Relaxed structures: CaSnO3

In CaSnO3, one Sn atom in 6 was replaced by Mn, Te or Ta. All runs used one cell of 30 atoms, in which the atoms and the lattice relaxed.

CaSnO3 (R-3), relaxed in HISS:
{"group": "R-3", "cell": {"a": 5.462, "c": 15.264}, "sites": [["Ca", "6c", 0, 0, 0.1378], ["O", "18f", 0.0187, 0.3891, 0.925], ["Sn", "6c", 0, 0, 0.3452]]}

Mn substituting for Sn in CaSnO3 (R-3), 1 in 6, spin-polarized, relaxed in r2SCAN:
30
Lattice="-5.4473 0 0 -2.7237 4.7175 0 0 0 -15.2468" pbc="T T T"
Sn -5.447 3.145 -15.1
O -3.392 0.089 -14.109
O -1.105 1.735 -14.109
O -3.674 2.893 -14.109
Ca 0 0 -13.128
Ca -2.724 1.573 -12.266
O -4.78 1.48 -11.3
O -7.223 3.399 -11.3
O -4.339 4.555 -11.3
Sn -5.447 3.145 -10.31
Sn 0 0 -9.941
O -6.113 1.669 -8.963
O -3.836 3.307 -8.963
O -6.393 4.459 -8.963
Ca -2.724 1.573 -8.037
Ca -5.447 3.145 -7.072
O -1.642 0.265 -6.19
O -4.397 1.29 -6.19
O -2.132 3.163 -6.19
Mn 0 0 -5.214
Sn -2.724 1.573 -4.919
O -3.896 0.132 -3.998
O -0.89 1.278 -3.998
O -3.385 3.308 -3.998
Ca -5.447 3.145 -3.039
Ca 0 0 -2.156
O -4.486 1.84 -1.21
O -7.058 2.965 -1.21
O -4.797 4.63 -1.21
Sn -2.724 1.573 -0.208

Mn substituting for Sn in CaSnO3 (R-3), 1 in 6, spin-polarized, relaxed in PBEsol:
30
Lattice="-5.4462 0 0 -2.7231 4.7166 0 0 0 -15.1654" pbc="T T T"
Sn -5.446 3.144 -15.015
O -3.396 0.094 -14.023
O -1.106 1.729 -14.023
O -3.667 2.894 -14.023
Ca 0 0 -13.059
Ca -2.723 1.572 -12.196
O -4.774 1.475 -11.248
O -7.228 3.397 -11.248
O -4.336 4.561 -11.248
Sn -5.446 3.144 -10.258
Sn 0 0 -9.875
O -6.116 1.674 -8.898
O -3.838 3.299 -8.898
O -6.384 4.459 -8.898
Ca -2.723 1.572 -7.99
Ca -5.446 3.144 -7.022
O -1.635 0.263 -6.164
O -4.401 1.284 -6.164
O -2.134 3.17 -6.164
Mn 0 0 -5.193
Sn -2.723 1.572 -4.886
O -3.903 0.119 -3.977
O -0.875 1.277 -3.977
O -3.392 3.32 -3.977
Ca -5.446 3.144 -3.029
Ca 0 0 -2.15
O -4.491 1.838 -1.22
O -7.055 2.97 -1.22
O -4.793 4.625 -1.22
Sn -2.723 1.572 -0.215

Mn substituting for Sn in CaSnO3 (R-3), 1 in 6, spin-polarized, relaxed in r2SCAN+rVV10:
30
Lattice="-5.436 0 0 -2.718 4.7077 0 0 0 -15.1675" pbc="T T T"
Sn -5.436 3.138 -15.018
O -3.386 0.09 -14.032
O -1.103 1.73 -14.032
O -3.665 2.887 -14.032
Ca 0 0 -13.059
Ca -2.718 1.569 -12.2
O -4.77 1.476 -11.245
O -7.209 3.393 -11.245
O -4.33 4.547 -11.245
Sn -5.436 3.138 -10.259
Sn 0 0 -9.883
O -6.1 1.667 -8.91
O -3.83 3.299 -8.91
O -6.378 4.449 -8.91
Ca -2.718 1.569 -7.994
Ca -5.436 3.138 -7.033
O -1.637 0.266 -6.164
O -4.387 1.285 -6.164
O -2.13 3.157 -6.164
Mn 0 0 -5.191
Sn -2.718 1.569 -4.891
O -3.888 0.13 -3.976
O -0.886 1.276 -3.976
O -3.38 3.302 -3.976
Ca -5.436 3.138 -3.025
Ca 0 0 -2.143
O -4.477 1.836 -1.209
O -7.043 2.959 -1.209
O -4.788 4.62 -1.209
Sn -2.718 1.569 -0.21

Mn substituting for Sn in CaSnO3 (R-3), 1 in 6, spin-polarized, relaxed in HSE06:
30
Lattice="-5.4367 0 0 -2.7184 4.7083 0 0 0 -15.2788" pbc="T T T"
Sn -5.437 3.139 -15.135
O -3.385 0.087 -14.147
O -1.101 1.733 -14.147
O -3.668 2.888 -14.147
Ca 0 0 -13.159
Ca -2.718 1.569 -12.291
O -4.772 1.48 -11.319
O -7.206 3.393 -11.319
O -4.332 4.545 -11.319
Sn -5.437 3.139 -10.331
Sn 0 0 -9.97
O -6.102 1.663 -8.994
O -3.826 3.301 -8.994
O -6.382 4.453 -8.994
Ca -2.718 1.569 -8.059
Ca -5.437 3.139 -7.087
O -1.64 0.26 -6.189
O -4.392 1.29 -6.189
O -2.123 3.158 -6.189
Mn 0 0 -5.214
Sn -2.718 1.569 -4.935
O -3.89 0.136 -4.011
O -0.891 1.272 -4.011
O -3.374 3.301 -4.011
Ca -5.437 3.139 -3.047
Ca 0 0 -2.156
O -4.476 1.836 -1.205
O -7.046 2.959 -1.205
O -4.788 4.622 -1.205
Sn -2.718 1.569 -0.205

Mn substituting for Sn in CaSnO3 (R-3), 1 in 6, spin-polarized, relaxed in HISS:
30
Lattice="-5.407 0 0 -2.7035 4.6826 0 0 0 -15.2192" pbc="T T T"
Sn -5.407 3.122 -15.076
O -3.363 0.085 -14.099
O -1.096 1.728 -14.099
O -3.652 2.87 -14.099
Ca 0 0 -13.101
Ca -2.703 1.561 -12.249
O -4.75 1.473 -11.269
O -7.163 3.377 -11.269
O -4.308 4.515 -11.269
Sn -5.407 3.122 -10.291
Sn 0 0 -9.931
O -6.065 1.652 -8.967
O -3.806 3.287 -8.967
O -6.351 4.426 -8.967
Ca -2.703 1.561 -8.022
Ca -5.407 3.122 -7.069
O -1.631 0.261 -6.16
O -4.365 1.281 -6.16
O -2.115 3.14 -6.16
Mn 0 0 -5.193
Sn -2.703 1.561 -4.917
O -3.867 0.142 -4
O -0.893 1.262 -4
O -3.35 3.278 -4
Ca -5.407 3.122 -3.029
Ca 0 0 -2.15
O -4.449 1.828 -1.192
O -7.006 2.938 -1.192
O -4.766 4.598 -1.192
Sn -2.703 1.561 -0.203

Te substituting for Sn in CaSnO3 (R-3), 1 in 6, relaxed in r2SCAN:
30
Lattice="-5.5561 0 0 -2.7781 4.8117 0 0 0 -15.2265" pbc="T T T"
Sn -5.556 3.208 -15.047
O -3.455 0.096 -14.089
O -1.134 1.771 -14.089
O -3.745 2.944 -14.089
Ca 0 0 -13.151
Ca -2.778 1.604 -12.241
O -4.894 1.512 -11.34
O -7.356 3.482 -11.34
O -4.419 4.629 -11.34
Sn -5.556 3.208 -10.367
Sn 0 0 -9.992
O -6.24 1.689 -9.028
O -3.899 3.375 -9.028
O -6.529 4.56 -9.028
Ca -2.778 1.604 -8.02
Ca -5.556 3.208 -7.236
O -2.04 0.186 -6.159
O -4.375 1.673 -6.159
O -1.92 2.952 -6.159
Te 0 0 -5.271
Sn -2.778 1.604 -4.863
O -3.969 0.222 -3.863
O -0.986 1.263 -3.863
O -3.379 3.326 -3.863
Ca -5.556 3.208 -3.022
Ca 0 0 -2.024
O -4.576 1.892 -1.174
O -7.186 3.017 -1.174
O -4.906 4.714 -1.174
Sn -2.778 1.604 -0.202

Te substituting for Sn in CaSnO3 (R-3), 1 in 6, relaxed in PBEsol:
30
Lattice="-5.5511 0 0 -2.7755 4.8074 0 0 0 -15.1844" pbc="T T T"
Sn -5.551 3.205 -14.99
O -3.455 0.101 -14.031
O -1.136 1.765 -14.031
O -3.736 2.941 -14.031
Ca 0 0 -13.115
Ca -2.776 1.602 -12.207
O -4.883 1.506 -11.316
O -7.357 3.476 -11.316
O -4.414 4.633 -11.316
Sn -5.551 3.205 -10.343
Sn 0 0 -9.957
O -6.236 1.693 -8.99
O -3.899 3.367 -8.99
O -6.517 4.554 -8.99
Ca -2.776 1.602 -8.015
Ca -5.551 3.205 -7.21
O -2.003 0.203 -6.177
O -4.374 1.634 -6.177
O -1.949 2.971 -6.177
Te 0 0 -5.27
Sn -2.776 1.602 -4.847
O -3.943 0.205 -3.845
O -0.981 1.29 -3.845
O -3.402 3.313 -3.845
Ca -5.551 3.205 -2.992
Ca 0 0 -2.03
O -4.583 1.882 -1.171
O -7.181 3.028 -1.171
O -4.889 4.705 -1.171
Sn -2.776 1.602 -0.202

Te substituting for Sn in CaSnO3 (R-3), 1 in 6, relaxed in r2SCAN+rVV10:
30
Lattice="-5.5453 0 0 -2.7727 4.8024 0 0 0 -15.1283" pbc="T T T"
Sn -5.545 3.202 -14.95
O -3.45 0.097 -13.996
O -1.132 1.766 -13.996
O -3.736 2.939 -13.996
Ca 0 0 -13.072
Ca -2.773 1.601 -12.162
O -4.885 1.508 -11.273
O -7.342 3.476 -11.273
O -4.409 4.62 -11.273
Sn -5.545 3.202 -10.306
Sn 0 0 -9.924
O -6.231 1.686 -8.965
O -3.89 3.366 -8.965
O -6.515 4.553 -8.965
Ca -2.773 1.601 -7.963
Ca -5.545 3.202 -7.19
O -2.043 0.182 -6.113
O -4.366 1.679 -6.113
O -1.908 2.942 -6.113
Te 0 0 -5.245
Sn -2.773 1.601 -4.817
O -3.966 0.222 -3.831
O -0.982 1.256 -3.831
O -3.37 3.324 -3.831
Ca -5.545 3.202 -3.016
Ca 0 0 -2.005
O -4.567 1.891 -1.177
O -7.17 3.01 -1.177
O -4.899 4.704 -1.177
Sn -2.773 1.601 -0.209

Te substituting for Sn in CaSnO3 (R-3), 1 in 6, relaxed in HSE06:
30
Lattice="-5.5459 0 0 -2.773 4.8029 0 0 0 -15.2537" pbc="T T T"
Sn -5.546 3.202 -15.08
O -3.45 0.094 -14.125
O -1.129 1.768 -14.125
O -3.74 2.941 -14.125
Ca 0 0 -13.171
Ca -2.773 1.601 -12.259
O -4.885 1.511 -11.352
O -7.34 3.475 -11.352
O -4.412 4.619 -11.352
Sn -5.546 3.202 -10.379
Sn 0 0 -10.011
O -6.228 1.684 -9.052
O -3.891 3.37 -9.052
O -6.519 4.551 -9.052
Ca -2.773 1.601 -8.031
Ca -5.546 3.202 -7.242
O -2.035 0.182 -6.161
O -4.371 1.672 -6.161
O -1.913 2.949 -6.161
Te 0 0 -5.261
Sn -2.773 1.601 -4.889
O -3.969 0.224 -3.883
O -0.982 1.254 -3.883
O -3.368 3.325 -3.883
Ca -5.546 3.202 -3.033
Ca 0 0 -2.02
O -4.565 1.888 -1.171
O -7.174 3.009 -1.171
O -4.899 4.708 -1.171
Sn -2.773 1.601 -0.198

Te substituting for Sn in CaSnO3 (R-3), 1 in 6, relaxed in HISS:
30
Lattice="-5.5205 0 0 -2.7602 4.7809 0 0 0 -15.1609" pbc="T T T"
Sn -5.52 3.187 -14.998
O -3.432 0.091 -14.054
O -1.123 1.763 -14.054
O -3.726 2.926 -14.054
Ca 0 0 -13.089
Ca -2.76 1.594 -12.188
O -4.87 1.507 -11.28
O -7.301 3.464 -11.28
O -4.39 4.591 -11.28
Sn -5.52 3.187 -10.317
Sn 0 0 -9.952
O -6.198 1.674 -9.006
O -3.871 3.357 -9.006
O -6.492 4.531 -9.006
Ca -2.76 1.594 -7.961
Ca -5.52 3.187 -7.206
O -2.06 0.165 -6.091
O -4.348 1.702 -6.091
O -1.873 2.914 -6.091
Te 0 0 -5.217
Sn -2.76 1.594 -4.855
O -3.976 0.236 -3.863
O -0.976 1.22 -3.863
O -3.329 3.325 -3.863
Ca -5.52 3.187 -3.037
Ca 0 0 -1.996
O -4.536 1.889 -1.17
O -7.137 2.984 -1.17
O -4.889 4.689 -1.17
Sn -2.76 1.594 -0.204

Ta substituting for Sn in CaSnO3 (R-3), 1 in 6, relaxed in r2SCAN:
30
Lattice="-5.54 0 0 -2.77 4.7978 0 0 0 -15.1681" pbc="T T T"
Sn -5.54 3.199 -14.973
O -3.441 0.094 -14.009
O -1.131 1.771 -14.009
O -3.738 2.933 -14.009
Ca 0 0 -13.075
Ca -2.77 1.599 -12.176
O -4.868 1.501 -11.247
O -7.346 3.466 -11.247
O -4.406 4.629 -11.247
Sn -5.54 3.199 -10.292
Sn 0 0 -9.893
O -6.211 1.701 -8.933
O -3.908 3.366 -8.933
O -6.502 4.528 -8.933
Ca -2.77 1.599 -8.013
Ca -5.54 3.199 -7.121
O -1.7 0.281 -6.246
O -4.447 1.332 -6.246
O -2.163 3.185 -6.246
Ta 0 0 -5.323
Sn -2.77 1.599 -4.747
O -3.98 0.043 -3.961
O -0.817 1.33 -3.961
O -3.513 3.425 -3.961
Ca -5.54 3.199 -2.954
Ca 0 0 -2.093
O -4.564 1.869 -1.163
O -7.179 3.018 -1.163
O -4.877 4.708 -1.163
Sn -2.77 1.599 -0.184

Ta substituting for Sn in CaSnO3 (R-3), 1 in 6, relaxed in PBEsol:
30
Lattice="-5.539 0 0 -2.7695 4.7969 0 0 0 -15.0998" pbc="T T T"
Sn -5.539 3.198 -14.9
O -3.445 0.099 -13.936
O -1.132 1.764 -13.936
O -3.731 2.934 -13.936
Ca 0 0 -13.017
Ca -2.769 1.599 -12.121
O -4.862 1.495 -11.206
O -7.352 3.463 -11.206
O -4.403 4.636 -11.206
Sn -5.539 3.198 -10.253
Sn 0 0 -9.84
O -6.214 1.706 -8.878
O -3.909 3.359 -8.878
O -6.493 4.529 -8.878
Ca -2.769 1.599 -7.981
Ca -5.539 3.198 -7.09
O -1.698 0.278 -6.225
O -4.449 1.332 -6.225
O -2.161 3.187 -6.225
Ta 0 0 -5.302
Sn -2.769 1.599 -4.719
O -3.985 0.041 -3.936
O -0.812 1.326 -3.936
O -3.511 3.431 -3.936
Ca -5.539 3.198 -2.942
Ca 0 0 -2.078
O -4.569 1.868 -1.173
O -7.176 3.023 -1.173
O -4.872 4.703 -1.173
Sn -2.769 1.599 -0.191

Ta substituting for Sn in CaSnO3 (R-3), 1 in 6, relaxed in r2SCAN+rVV10:
30
Lattice="-5.5288 0 0 -2.7644 4.7881 0 0 0 -15.0801" pbc="T T T"
Sn -5.529 3.192 -14.882
O -3.433 0.095 -13.922
O -1.13 1.767 -13.922
O -3.73 2.926 -13.922
Ca 0 0 -13
Ca -2.764 1.596 -12.102
O -4.859 1.497 -11.186
O -7.332 3.459 -11.186
O -4.396 4.62 -11.186
Sn -5.529 3.192 -10.235
Sn 0 0 -9.831
O -6.198 1.699 -8.876
O -3.901 3.36 -8.876
O -6.488 4.518 -8.876
Ca -2.764 1.596 -7.969
Ca -5.529 3.192 -7.072
O -1.701 0.283 -6.215
O -4.433 1.331 -6.215
O -2.159 3.174 -6.215
Ta 0 0 -5.3
Sn -2.764 1.596 -4.712
O -3.972 0.038 -3.938
O -0.811 1.329 -3.938
O -3.51 3.421 -3.938
Ca -5.529 3.192 -2.938
Ca 0 0 -2.081
O -4.556 1.865 -1.161
O -7.164 3.013 -1.161
O -4.866 4.698 -1.161
Sn -2.764 1.596 -0.186
